Ba2SrAl2SnS9 (P-3m1)

This crystal was built from Sr3Al2SnO9 (P-3m1) by replacing 66.7% of the Sr by Ba in an ordered pattern, then replacing O by S.

How was it computed?
VASP relaxed the cell in r2SCAN, with PBE PAW potentials (Al, S, Sr_sv, Sn_d, Ba_sv_GW), a 520 eV cutoff, Gaussian smearing of 0.1 eV. That geometry also served for the hybrid HSE06 (VASP). A copy was also relaxed with PBEsol (VASP) and the machine-learned potential MACE-MPA-0.

Computing times, on virtual CPUs of a shared Intel Xeon server
Method | k-points | One run
r2SCAN (VASP) | 6×6×4 | not given
r2SCAN (GPAW) | 6×6×4 | 16 min on 8 CPUs
PBEsol (VASP) | 6×6×4 | not given
rSCAN (VASP) | 6×6×4 | not given
HSE06 (VASP) | 6×6×4 | not given
MACE-MPA-0 | n/a | under 1 s on 1 CPU
One run is the wall time to compute the 15-atom cell from scratch, at fixed geometry with those k-points, plus any analysis of its bands, orbitals and charges, which differs between methods. HSE06 (VASP) takes its exact exchange from every second k-point along each axis.

A machine-learned potential finds that this structure, once disturbed, distorts and gains at least 174 meV per atom. The formation energy's elemental references include the S8 molecule. HSE06 tends to make a metal's bands too wide and its moments too large, so a GGA is often nearer to measurement. The density of states is a broadened average over interpolated bands, and can be 20% or more from the value at the Fermi level itself.

What does the calculation predict?
Property | r2SCAN | HSE06 | PBEsol | MACE-MPA-0
Formation energy (eV/atom) | −1.298 | n/a | −1.152 | −1.091
Volume per atom (Å³) | 22.75 | n/a | 22.25 | 23.12
Density of states within 0.4 eV of E_F (states/eV per atom) | 0.51 | 0.42 | 0.53 | n/a

It has no band gap in r2SCAN, and the states at the Fermi level are mainly S p. It has none in HSE06 either.

What is known of its stability?
At 0 K, MACE-MPA-0 finds it unstable, with imaginary vibration at the zone centre (down to 70i cm⁻¹).

Where are the atoms?
Trigonal, P-3m1 (No. 164), with a = 6.855 Å, c = 8.386 Å
S 3e (0, 1/2, 0), 6i (0.3381, 0.1690, 0.321)
Al 2d (2/3, 1/3, 0.153)
Sr 1a (0, 0, 0)
Ba 2d (1/3, 2/3, 0.332)
Sn 1b (0, 0, 1/2)